Relaxed structures: Al3V3N8

The amount of C in Al3V3N8 was varied, by putting it in place of one N atom (next to 3 V) in cells of 28 and 14 atoms. In each cell the atoms and the lattice relaxed.

C substituting for N (next to 3 V) in Al3V3N8 (P-6), 6.25% C, spin-polarized, relaxed in PBEsol (VASP):
{"group": "P-6", "cell": {"a": 8.063, "c": 6.205}, "sites": [["Al", "6l", 0.4083, 0.1685, 0.2507], ["C", "1c", "1/3", "2/3", 0], ["N", "1d", "1/3", "2/3", 0.5], ["N", "2i", "2/3", "1/3", 0.2501], ["N", "3j", 0.3223, 0.0202, 0], ["N", "3k", 0.3256, 0.0171, 0.5], ["N", "6l", 0.0331, 0.7069, 0.2537], ["V", "3j", 0.1688, 0.7736, 0], ["V", "3k", 0.1721, 0.7702, 0.5]]}

C substituting for N (next to 3 V) in Al3V3N8 (P-6), 12.5% C, spin-polarized, relaxed in PBEsol (VASP):
{"group": "P-6", "cell": {"a": 8.142, "c": 3.071}, "sites": [["Al", "3j", 0.4102, 0.1693, 0], ["C", "1d", "1/3", "2/3", 0.5], ["N", "1e", "2/3", "1/3", 0], ["N", "3j", 0.03, 0.7119, 0], ["N", "3k", 0.3243, 0.0188, 0.5], ["V", "3k", 0.1683, 0.7755, 0.5]]}
